Relaxed structures: NbVO5

In NbVO5, every O atom was replaced by S or Se. Each began in the structure of NbVO5, and the atoms and the lattice relaxed within its symmetry.

NbVO5 (Pmn21), relaxed in PBEsol (CP2K):
{"group": "Pmn2_1", "cell": {"a": 3.699, "b": 4.021, "c": 12.373}, "sites": [["Nb", "2a", 0, 0.0779, 0.8532], ["O", "2a", 0, 0.0135, 0.0077], ["O", "2a", 0, 0.502, 0.1498], ["O", "2a", 0, 0.521, 0.855], ["O", "2a", 0, 0.9874, 0.6785], ["O", "2a", 0, 0.9994, 0.3089], ["V", "2a", 0, 0.1041, 0.147]]}

NbVO5 (Pmn21), relaxed in PBE+U (SIESTA):
{"group": "Pmn2_1", "cell": {"a": 3.735, "b": 4.077, "c": 12.444}, "sites": [["Nb", "2a", 0, 0.0797, 0.8536], ["O", "2a", 0, 0.0108, 0.0069], ["O", "2a", 0, 0.4967, 0.1491], ["O", "2a", 0, 0.5172, 0.8553], ["O", "2a", 0, 0.9895, 0.6782], ["O", "2a", 0, 0.9981, 0.3096], ["V", "2a", 0, 0.1022, 0.1472]]}

NbVS5 (Pmn21), relaxed in r2SCAN (VASP) (doubtful: it relaxed to a cell whose proportions differ from the given one's by over 8%):
{"group": "Pmn2_1", "cell": {"a": 4.421, "b": 6.128, "c": 14.183}, "sites": [["Nb", "2a", 0, 0.0972, 0.8521], ["S", "2a", 0, 0.0036, 0.6782], ["S", "2a", 0, 0.0572, 0.3197], ["S", "2a", 0, 0.4388, 0.1359], ["S", "2a", 0, 0.4458, 0.8558], ["S", "2a", 0, 0.9598, 0.0075], ["V", "2a", 0, 0.115, 0.1508]]}

NbVS5 (Pmn21), relaxed in PBE+U (SIESTA):
{"group": "Pmn2_1", "cell": {"a": 4.42, "b": 6.462, "c": 14.279}, "sites": [["Nb", "2a", 0, 0.0707, 0.8542], ["S", "2a", 0, 0.0173, 0.676], ["S", "2a", 0, 0.0842, 0.3215], ["S", "2a", 0, 0.4037, 0.8637], ["S", "2a", 0, 0.4126, 0.1254], ["S", "2a", 0, 0.9398, 0.008], ["V", "2a", 0, 0.105, 0.1512]]}

NbVSe5 (Pmn21), relaxed in r2SCAN (VASP):
{"group": "Pmn2_1", "cell": {"a": 4.08, "b": 6.667, "c": 14.095}, "sites": [["Nb", "2a", 0, 0.9531, 0.843], ["Se", "2a", 0, 0.196, 0.6981], ["Se", "2a", 0, 0.2442, 0.2963], ["Se", "2a", 0, 0.2952, 0.913], ["Se", "2a", 0, 0.3003, 0.0832], ["Se", "2a", 0, 0.8469, 0.0072], ["V", "2a", 0, 0.9882, 0.1593]]}

NbVSe5 (Pmn21), relaxed in PBE+U (SIESTA):
{"group": "Pmn2_1", "cell": {"a": 4.124, "b": 6.878, "c": 14.296}, "sites": [["Nb", "2a", 0, 0.9632, 0.8423], ["Se", "2a", 0, 0.2013, 0.6973], ["Se", "2a", 0, 0.2328, 0.2983], ["Se", "2a", 0, 0.2968, 0.9125], ["Se", "2a", 0, 0.2976, 0.0856], ["Se", "2a", 0, 0.8512, 0.0051], ["V", "2a", 0, 0.9858, 0.1589]]}
